Computed properties of Be3CdCu3S7 (R3m)

This crystal was built from Be3CdZn3S7 (R3m; itself made from ZnS by substitution) by replacing Zn by Cu.

Method
The geometry is from r2SCAN (VASP, 500 eV cutoff) under symmetry constraints. Values from PBEsol (VASP) and the machine-learned potential PET-OMAD-S follow a separate relaxation.

Computing times, on virtual CPUs of a shared Intel Xeon server
Method | k-points | One run
r2SCAN (VASP) | 10×10×10 | 16 min on 16 CPUs
PBEsol (VASP) | 10×10×10 | 3.6 min on 12 CPUs
PET-OMAD-S | n/a | under 1 s on 1 CPU
One run is the wall time to compute the 14-atom cell from scratch, at fixed geometry with those k-points, plus any analysis of its bands, orbitals and charges, which differs between methods.

The formation energy's elemental references include the S8 molecule. The density of states is a broadened average over interpolated bands, and can be 20% or more from the value at the Fermi level itself.

Properties
Property | r2SCAN | PBEsol | PET-OMAD-S
Formation energy (eV/atom) | −0.673 | −0.573 | −0.583
Volume per atom (Å³) | 17.00 | 16.61 | 16.57
Bulk modulus (GPa) | n/a | n/a | 84
Density of states within 0.4 eV of E_F (states/eV per atom) | 0.44 | 0.43 | n/a

It has no band gap in r2SCAN, and the states at the Fermi level are mainly Cu d and S p.

Stability
At 0 K, PET-OMAD-S finds no imaginary vibration in a supercell of 56 atoms.

Structure
The crystal is trigonal (R3m). Its primitive cell in extended XYZ format, in Å:
14
Lattice="1.7938 3.1069 0 -1.7938 3.1069 0 0 -2.0713 21.3528" pbc="T T T"
Be 0 2.071 15.138
Be 0 0 9.252
Be 0 2.071 6.481
S 0 4.143 18.852
S 0 0 15.754
S 0 2.071 13.028
S 0 4.143 9.892
S 0 0 7.121
S 0 2.071 4.373
S 0 4.143 0.555
Cu 0 4.143 21.101
Cu 0 0 18.049
Cu 0 4.143 12.186
Cd 0 4.143 3.025